Relaxed structures: Ba3Sr2Al5Sn

In Ba3Sr2Al5Sn, one Al atom in 20 (4-fold site) was replaced by Si or Hg. All runs used one cell of 44 atoms, in which the atoms and the lattice relaxed.

Ba3Sr2Al5Sn (P-6m2), relaxed in r2SCAN:
{"group": "P-6m2", "cell": {"a": 5.975, "c": 11.08}, "sites": [["Al", "2g", 0, 0, 0.3212], ["Al", "3k", 0.1768, 0.3535, 0.5], ["Ba", "1a", 0, 0, 0], ["Ba", "2h", "1/3", "2/3", 0.1989], ["Sn", "1e", "2/3", "1/3", 0], ["Sr", "2i", "2/3", "1/3", 0.3304]]}

Ba3Sr2Al5Sn (P-6m2), relaxed in PBEsol:
{"group": "P-6m2", "cell": {"a": 5.907, "c": 10.874}, "sites": [["Al", "2h", "1/3", "2/3", 0.3167], ["Al", "3k", 0.1568, 0.3137, 0.5], ["Ba", "1c", "1/3", "2/3", 0], ["Ba", "2g", 0, 0, 0.1988], ["Sn", "1e", "2/3", "1/3", 0], ["Sr", "2i", "2/3", "1/3", 0.3295]]}

Si substituting for Al (4-fold site) in Ba3Sr2Al5Sn (P-6m2), 1 in 20, relaxed in r2SCAN:
{"group": "Amm2", "cell": {"a": 10.98, "b": 11.96, "c": 20.845}, "sites": [["Al", "2b", 0.5, 0, 0.9115], ["Al", "4c", 0.3205, 0, 0.9998], ["Al", "4c", 0.3428, 0, 0.495], ["Al", "4e", 0.5, 0.1155, 0.2931], ["Al", "4e", 0.5, 0.1172, 0.795], ["Al", "4e", 0.5, 0.1298, 0.0455], ["Al", "4e", 0.5, 0.1409, 0.551], ["Al", "4e", 0.5, 0.2498, 0.663], ["Al", "8f", 0.3202, 0.2486, 0.2511], ["Ba", "2a", 0, 0, 0.0002], ["Ba", "2a", 0, 0, 0.4974], ["Ba", "4c", 0.1997, 0, 0.8348], ["Ba", "4c", 0.2021, 0, 0.334], ["Ba", "4d", 0, 0.2498, 0.7495], ["Ba", "8f", 0.1996, 0.2499, 0.0828], ["Si", "2b", 0.5, 0, 0.3998], ["Sn", "2a", 0, 0, 0.166], ["Sn", "2a", 0, 0, 0.663], ["Sn", "4d", 0, 0.2493, 0.9162], ["Sr", "4c", 0.3284, 0, 0.1678], ["Sr", "4c", 0.3292, 0, 0.6682], ["Sr", "8f", 0.3316, 0.2473, 0.4169]]}

Si substituting for Al (4-fold site) in Ba3Sr2Al5Sn (P-6m2), 1 in 20, relaxed in PBEsol:
{"group": "Amm2", "cell": {"a": 10.823, "b": 11.8, "c": 20.499}, "sites": [["Al", "2b", 0.5, 0, 0.412], ["Al", "4c", 0.3163, 0, 0.5001], ["Al", "4c", 0.3281, 0, 0.9958], ["Al", "4e", 0.5, 0.1162, 0.7938], ["Al", "4e", 0.5, 0.1178, 0.2946], ["Al", "4e", 0.5, 0.1312, 0.5447], ["Al", "4e", 0.5, 0.1361, 0.0483], ["Al", "4e", 0.5, 0.2495, 0.1627], ["Al", "8f", 0.3158, 0.2489, 0.751], ["Ba", "2a", 0, 0, 0.5004], ["Ba", "2a", 0, 0, 0.9981], ["Ba", "4c", 0.1988, 0, 0.3346], ["Ba", "4c", 0.201, 0, 0.8342], ["Ba", "4d", 0, 0.25, 0.2495], ["Ba", "8f", 0.1992, 0.2499, 0.0827], ["Si", "2b", 0.5, 0, 0.9047], ["Sn", "2a", 0, 0, 0.1643], ["Sn", "2a", 0, 0, 0.6665], ["Sn", "4d", 0, 0.2489, 0.4162], ["Sr", "4c", 0.3281, 0, 0.6674], ["Sr", "4c", 0.3289, 0, 0.1675], ["Sr", "8f", 0.3308, 0.2475, 0.9168]]}

Hg substituting for Al (4-fold site) in Ba3Sr2Al5Sn (P-6m2), 1 in 20, relaxed in r2SCAN:
{"group": "Amm2", "cell": {"a": 11.019, "b": 11.985, "c": 20.865}, "sites": [["Al", "2b", 0.5, 0, 0.9108], ["Al", "4c", 0.3218, 0, 0.9998], ["Al", "4c", 0.3298, 0, 0.5013], ["Al", "4e", 0.5, 0.1173, 0.7942], ["Al", "4e", 0.5, 0.1176, 0.2902], ["Al", "4e", 0.5, 0.1321, 0.0455], ["Al", "4e", 0.5, 0.1381, 0.5481], ["Al", "4e", 0.5, 0.2476, 0.1632], ["Al", "8f", 0.32, 0.2495, 0.7502], ["Ba", "2a", 0, 0, 0.4995], ["Ba", "2a", 0, 0, 0.9997], ["Ba", "4c", 0.1977, 0, 0.3319], ["Ba", "4c", 0.1999, 0, 0.8336], ["Ba", "4d", 0, 0.2487, 0.7501], ["Ba", "8f", 0.1988, 0.2496, 0.5838], ["Hg", "2b", 0.5, 0, 0.4051], ["Sn", "2a", 0, 0, 0.1666], ["Sn", "2a", 0, 0, 0.6654], ["Sn", "4d", 0, 0.2495, 0.4162], ["Sr", "4c", 0.329, 0, 0.1659], ["Sr", "4c", 0.3302, 0, 0.6674], ["Sr", "8f", 0.3312, 0.2499, 0.4172]]}

Hg substituting for Al (4-fold site) in Ba3Sr2Al5Sn (P-6m2), 1 in 20, relaxed in PBEsol:
{"group": "Amm2", "cell": {"a": 10.836, "b": 11.837, "c": 20.586}, "sites": [["Al", "2b", 0.5, 0, 0.4113], ["Al", "4c", 0.3172, 0, 0.4999], ["Al", "4c", 0.3216, 0, 0.0012], ["Al", "4e", 0.5, 0.1174, 0.791], ["Al", "4e", 0.5, 0.1174, 0.2942], ["Al", "4e", 0.5, 0.1323, 0.5451], ["Al", "4e", 0.5, 0.1355, 0.047], ["Al", "4e", 0.5, 0.2481, 0.6629], ["Al", "8f", 0.3161, 0.2496, 0.2502], ["Ba", "2a", 0, 0, 0.4999], ["Ba", "2a", 0, 0, 0.9993], ["Ba", "4c", 0.1979, 0, 0.8321], ["Ba", "4c", 0.1995, 0, 0.3335], ["Ba", "4d", 0, 0.2488, 0.25], ["Ba", "8f", 0.1987, 0.2494, 0.0837], ["Hg", "2b", 0.5, 0, 0.9071], ["Sn", "2a", 0, 0, 0.1655], ["Sn", "2a", 0, 0, 0.6668], ["Sn", "4d", 0, 0.2499, 0.9161], ["Sr", "4c", 0.3284, 0, 0.666], ["Sr", "4c", 0.3296, 0, 0.1673], ["Sr", "8f", 0.3302, 0.2498, 0.4171]]}
